Computed properties of Hg2NF (R3m)

The starting structure is that of HgS (F-43m), with S replaced by equal parts of N and F in one ordered arrangement.

PBE: plane-wave DFT (VASP), gave the structure
PET-MAD-S 1.6: machine-learned potential, relaxed for itself

Computing times, on virtual CPUs of a shared server
Method | k-points | One run
PBE (VASP) | 12×12×12 | 4.9 min on 1 CPU
r2SCAN (VASP) | 12×12×12 | 5.4 min on 4 CPUs
PET-MAD-S 1.6 | n/a | under 1 s on 1 CPU
One run is the wall time to compute the 4-atom cell from scratch, at fixed geometry with those k-points, plus any analysis of its bands, orbitals and charges, which differs between methods.

A machine-learned potential finds that this structure, once disturbed, distorts and gains at least 102 meV per atom. The density of states is a broadened average over interpolated bands, and can be 20% or more from the value at the Fermi level itself. The Fermi velocity is from interpolated bands, which at times puts it 10 to 20% too low.

Trigonal, R3m (No. 160, hexagonal axes), with a = 3.832 Å, c = 19.178 Å
N 3a (0, 0, 0.6292)
F 3a (0, 0, 0.1222)
Hg 3a (0, 0, 0.9826), 3a (0, 0, 0.5161)

Property | PBE | PET-MAD-S 1.6
Formation energy (eV/atom) | 0.160 | 0.106
Volume per atom (Å³) | 20.32 | 19.31
Density of states at E_F (states/eV per atom) | 0.29 | n/a
Mean Fermi velocity (10⁵ m/s) | 2.7 | n/a

It has no band gap in PBE. Local-orbital LDA in the program SIESTA disagrees on the formation energy, giving −0.171 eV/atom.

At 0 K, PET-MAD-S 1.6 finds almost no stiffness against one strain. In PBE it is unstable against its elements.